Relaxed structures: La2NiCdO6

The Cd and La atoms of La2NiCdO6 were arranged in different patterns on the sites that they share. All patterns used one cell of 20 atoms with 6 of these sites, and the atoms and the lattice relaxed.

La2NiCdO6 (R-3), R-3 order with 57% unlike pairs, relaxed in r2SCAN (VASP):
{"group": "R-3", "cell": {"a": 5.757, "c": 13.246}, "sites": [["Cd", "3b", 0, 0, 0.5], ["La", "6c", 0, 0, 0.2431], ["Ni", "3a", 0, 0, 0], ["O", "18f", 0.039, 0.6055, 0.748]]}

La2NiCdO6 (R-3), R-3 order with 57% unlike pairs, relaxed in PBEsol (Quantum ESPRESSO):
{"group": "R-3", "cell": {"a": 5.727, "c": 13.086}, "sites": [["Cd", "3b", 0, 0, 0.5], ["La", "6c", 0, 0, 0.2427], ["Ni", "3a", 0, 0, 0], ["O", "18f", 0.039, 0.6062, 0.7486]]}

La2NiCdO6 (R3), R3 order with 71% unlike pairs, relaxed in r2SCAN (VASP):
{"group": "R3", "cell": {"a": 5.817, "c": 13.633}, "sites": [["Cd", "3a", 0, 0, 0.7699], ["La", "3a", 0, 0, 0.2373], ["La", "3a", 0, 0, 0.4984], ["Ni", "3a", 0, 0, 0.999], ["O", "9b", 0.031, 0.7502, 0.0793], ["O", "9b", 0.0942, 0.3842, 0.5859]]}

La2NiCdO6 (R3), R3 order with 71% unlike pairs, relaxed in PBEsol (Quantum ESPRESSO):
{"group": "R3", "cell": {"a": 5.775, "c": 13.544}, "sites": [["Cd", "3a", 0, 0, 0.7688], ["La", "3a", 0, 0, 0.2369], ["La", "3a", 0, 0, 0.4982], ["Ni", "3a", 0, 0, 0.9991], ["O", "9b", 0.0307, 0.75, 0.0796], ["O", "9b", 0.0944, 0.383, 0.5861]]}

La2NiCdO6 (R-3), R-3 order with 50% unlike pairs, relaxed in r2SCAN (VASP):
{"group": "R-3", "cell": {"a": 5.764, "c": 26.87}, "sites": [["Cd", "6c", 0, 0, 0.3966], ["La", "6c", 0, 0, 0.1275], ["La", "6c", 0, 0, 0.2706], ["Ni", "3a", 0, 0, 0], ["Ni", "3b", 0, 0, 0.5], ["O", "18f", 0.0137, 0.4409, 0.1291], ["O", "18f", 0.0177, 0.7518, 0.0423]]}

La2NiCdO6 (R-3), R-3 order with 50% unlike pairs, relaxed in PBEsol (Quantum ESPRESSO):
{"group": "R-3", "cell": {"a": 5.726, "c": 26.615}, "sites": [["Cd", "6c", 0, 0, 0.3957], ["La", "6c", 0, 0, 0.1274], ["La", "6c", 0, 0, 0.2693], ["Ni", "3a", 0, 0, 0], ["Ni", "3b", 0, 0, 0.5], ["O", "18f", 0.012, 0.4415, 0.1292], ["O", "18f", 0.0171, 0.7522, 0.0428]]}

La2NiCdO6 (R3), R3 order with 43% unlike pairs, relaxed in PBEsol (Quantum ESPRESSO):
{"group": "R3", "cell": {"a": 5.764, "c": 26.48}, "sites": [["Cd", "3a", 0, 0, 0.2452], ["Cd", "3a", 0, 0, 0.8917], ["La", "3a", 0, 0, 0.1244], ["La", "3a", 0, 0, 0.3709], ["La", "3a", 0, 0, 0.6152], ["La", "3a", 0, 0, 0.7567], ["Ni", "3a", 0, 0, 0.0009], ["Ni", "3a", 0, 0, 0.4985], ["O", "9b", 0.0223, 0.5949, 0.6293], ["O", "9b", 0.0276, 0.7624, 0.4563], ["O", "9b", 0.0724, 0.3797, 0.2058], ["O", "9b", 0.1087, 0.3716, 0.7075]]}
